Ba2SbPO6 (Fm-3m)

The starting structure is that of Ba2BiTaO6 (R-3), with Ta replaced by Sb and Bi replaced by P.

How was it computed?
The geometry is from PBE (ABINIT, 42 Ha cutoff) under symmetry constraints. Single-point runs followed with the hybrid PBE0@PBE (GPAW). Values from the machine-learned potential MACE-MPA-0 and r2SCAN (VASP) follow a separate relaxation.

Computing times, on virtual CPUs of a shared server
Method | k-points | One run
PBE (ABINIT) | 5×5×5 | 2.1 min on 6 CPUs
r2SCAN (VASP) | 5×5×5 | not given
PBE0@PBE (GPAW) | 3×3×3 | not given
MACE-MPA-0 | n/a | under 1 s on 1 CPU
One run is the wall time to compute the 10-atom cell from scratch, at fixed geometry with those k-points, plus any analysis of its bands, orbitals and charges, which differs between methods.

A machine-learned potential finds that this structure, once disturbed, distorts and gains at least 305 meV per atom. The PBE0@PBE k-mesh misses a band edge, which was reached by a step of 0.44 eV along the PBE bands. The formation energy's elemental references include orthorhombic P.

Where are the atoms?
Cubic, Fm-3m (No. 225), with a = 8.157 Å
O 24e (0, 0, 0.218)
P 4a (0, 0, 0)
Sb 4b (0, 0, 1/2)
Ba 8c (1/4, 1/4, 1/4)

Sb has 6 O at 2.30 Å; P has 6 O at 1.78 Å.

What does the calculation predict?
Property | Method and value
Band gap (eV) | PBE gives 1.90, PBE0@PBE gives 3.54, r2SCAN gives 2.20
Formation energy (eV/atom) | PBE gives −2.027, MACE-MPA-0 gives −2.179
Volume per atom (Å³) | PBE gives 13.57, MACE-MPA-0 gives 13.84, r2SCAN gives 13.25
Bulk modulus (GPa) | MACE-MPA-0 gives 129

In PBE the gap is indirect.

What is known of its stability?
At 0 K, MACE-MPA-0 finds it unstable, with imaginary vibration at the zone centre (down to 191i cm⁻¹).